Relaxed structures: Cu2ZnGa2S5

Biaxial strain was applied to Cu2ZnGa2S5 in the (010) plane. Positive strain is tensile. Indices refer to the conventional cell of the ordered crystal (Cm). The atoms and the rest of the lattice relaxed, so that the only stress is the imposed one.

Cu2ZnGa2S5 (Cm), relaxed in r2SCAN (VASP):
{"group": "Cm", "cell": {"a": 19.491, "b": 3.746, "c": 5.354, "beta": 105.92}, "sites": [["Cu", "2a", 0.0011, 0, 0.0033], ["Cu", "2a", 0.1996, 0, 0.2068], ["Ga", "2a", 0.0989, 0.5, 0.6064], ["Ga", "2a", 0.2987, 0.5, 0.8161], ["S", "2a", 0.0026, 0.5, 0.7627], ["S", "2a", 0.1003, 0, 0.354], ["S", "2a", 0.1994, 0.5, 0.9605], ["S", "2a", 0.2997, 0, 0.5579], ["S", "2a", 0.4001, 0.5, 0.1488], ["Zn", "2a", 0.4047, 0, 0.4108]]}

Cu2ZnGa2S5 (Cm), -1.2% biaxial strain in the (010) plane, relaxed in r2SCAN (VASP):
{"group": "Cm", "cell": {"a": 19.258, "b": 3.78, "c": 5.29, "beta": 105.92}, "sites": [["Cu", "2a", 0.3003, 0.5, 0.7964], ["Cu", "2a", 0.499, 0.5, 0.0002], ["Ga", "2a", 0.2012, 0, 0.185], ["Ga", "2a", 0.401, 0, 0.3948], ["S", "2a", 0.0996, 0, 0.8485], ["S", "2a", 0.2004, 0.5, 0.441], ["S", "2a", 0.3006, 0, 0.0367], ["S", "2a", 0.3998, 0.5, 0.6448], ["S", "2a", 0.4975, 0, 0.2345], ["Zn", "2a", 0.0954, 0.5, 0.5909]]}

Cu2ZnGa2S5 (Cm), -1.2% biaxial strain in the (010) plane, relaxed in PBEsol (VASP):
{"group": "Cm", "cell": {"a": 19.161, "b": 3.769, "c": 5.247, "beta": 105.84}, "sites": [["Cu", "2a", 0.0012, 0, 0.9997], ["Cu", "2a", 0.1997, 0, 0.203], ["Ga", "2a", 0.0989, 0.5, 0.605], ["Ga", "2a", 0.2989, 0.5, 0.8152], ["S", "2a", 0.0021, 0.5, 0.7682], ["S", "2a", 0.1002, 0, 0.3523], ["S", "2a", 0.1993, 0.5, 0.9667], ["S", "2a", 0.2992, 0, 0.5561], ["S", "2a", 0.4013, 0.5, 0.1522], ["Zn", "2a", 0.4044, 0, 0.409]]}

Cu2ZnGa2S5 (Cm), +1.2% biaxial strain in the (010) plane, relaxed in r2SCAN (VASP):
{"group": "Cm", "cell": {"a": 19.726, "b": 3.714, "c": 5.419, "beta": 105.92}, "sites": [["Cu", "2a", 0.0011, 0, 0.0062], ["Cu", "2a", 0.1996, 0, 0.2112], ["Ga", "2a", 0.099, 0.5, 0.6074], ["Ga", "2a", 0.2984, 0.5, 0.8169], ["S", "2a", 0.0028, 0.5, 0.7599], ["S", "2a", 0.1001, 0, 0.3528], ["S", "2a", 0.1994, 0.5, 0.958], ["S", "2a", 0.2999, 0, 0.5572], ["S", "2a", 0.3997, 0.5, 0.146], ["Zn", "2a", 0.4052, 0, 0.4116]]}

Cu2ZnGa2S5 (Cm), +1.2% biaxial strain in the (010) plane, relaxed in PBEsol (VASP):
{"group": "Cm", "cell": {"a": 19.626, "b": 3.698, "c": 5.375, "beta": 105.84}, "sites": [["Cu", "2a", 0.0011, 0, 0.0061], ["Cu", "2a", 0.1997, 0, 0.2103], ["Ga", "2a", 0.0989, 0.5, 0.6073], ["Ga", "2a", 0.2986, 0.5, 0.8174], ["S", "2a", 0.0024, 0.5, 0.7628], ["S", "2a", 0.1001, 0, 0.3491], ["S", "2a", 0.1993, 0.5, 0.9615], ["S", "2a", 0.2994, 0, 0.5536], ["S", "2a", 0.4007, 0.5, 0.1468], ["Zn", "2a", 0.4049, 0, 0.4124]]}

Cu2ZnGa2S5 (Cm), +2.4% biaxial strain in the (010) plane, relaxed in r2SCAN (VASP):
{"group": "Cm", "cell": {"a": 19.96, "b": 3.685, "c": 5.483, "beta": 105.92}, "sites": [["Cu", "2a", 0.0012, 0, 0.0092], ["Cu", "2a", 0.1993, 0, 0.213], ["Ga", "2a", 0.0991, 0.5, 0.6088], ["Ga", "2a", 0.2982, 0.5, 0.8172], ["S", "2a", 0.003, 0.5, 0.7577], ["S", "2a", 0.1001, 0, 0.3524], ["S", "2a", 0.1995, 0.5, 0.9556], ["S", "2a", 0.2999, 0, 0.5565], ["S", "2a", 0.3992, 0.5, 0.1439], ["Zn", "2a", 0.4057, 0, 0.4128]]}

Cu2ZnGa2S5 (Cm), +2.4% biaxial strain in the (010) plane, relaxed in PBEsol (VASP):
{"group": "Cm", "cell": {"a": 19.859, "b": 3.667, "c": 5.438, "beta": 105.84}, "sites": [["Cu", "2a", 0.0012, 0, 0.0087], ["Cu", "2a", 0.1997, 0, 0.2133], ["Ga", "2a", 0.0989, 0.5, 0.6083], ["Ga", "2a", 0.2984, 0.5, 0.8184], ["S", "2a", 0.0026, 0.5, 0.7604], ["S", "2a", 0.1001, 0, 0.348], ["S", "2a", 0.1994, 0.5, 0.9593], ["S", "2a", 0.2994, 0, 0.5529], ["S", "2a", 0.4004, 0.5, 0.1445], ["Zn", "2a", 0.4051, 0, 0.4136]]}

Cu2ZnGa2S5 (Cm), +2.4% biaxial strain in the (010) plane, other dimensions held, relaxed in r2SCAN (VASP):
{"group": "Cm", "cell": {"a": 19.96, "b": 3.746, "c": 5.483, "beta": 105.92}, "sites": [["Cu", "2a", 0.0013, 0, 0.0051], ["Cu", "2a", 0.1991, 0, 0.2108], ["Ga", "2a", 0.0991, 0.5, 0.608], ["Ga", "2a", 0.2983, 0.5, 0.8174], ["S", "2a", 0.003, 0.5, 0.7587], ["S", "2a", 0.1001, 0, 0.354], ["S", "2a", 0.1995, 0.5, 0.9572], ["S", "2a", 0.2999, 0, 0.5589], ["S", "2a", 0.3994, 0.5, 0.1457], ["Zn", "2a", 0.4056, 0, 0.4116]]}

Cu2ZnGa2S5 (Cm), +2.4% biaxial strain in the (010) plane, other dimensions held, relaxed in PBEsol (VASP):
{"group": "Cm", "cell": {"a": 19.859, "b": 3.732, "c": 5.438, "beta": 105.84}, "sites": [["Cu", "2a", 0.0014, 0, 0.0055], ["Cu", "2a", 0.1995, 0, 0.2104], ["Ga", "2a", 0.0989, 0.5, 0.6076], ["Ga", "2a", 0.2985, 0.5, 0.818], ["S", "2a", 0.0026, 0.5, 0.7617], ["S", "2a", 0.1001, 0, 0.3498], ["S", "2a", 0.1994, 0.5, 0.9611], ["S", "2a", 0.2993, 0, 0.5549], ["S", "2a", 0.4006, 0.5, 0.1462], ["Zn", "2a", 0.405, 0, 0.412]]}
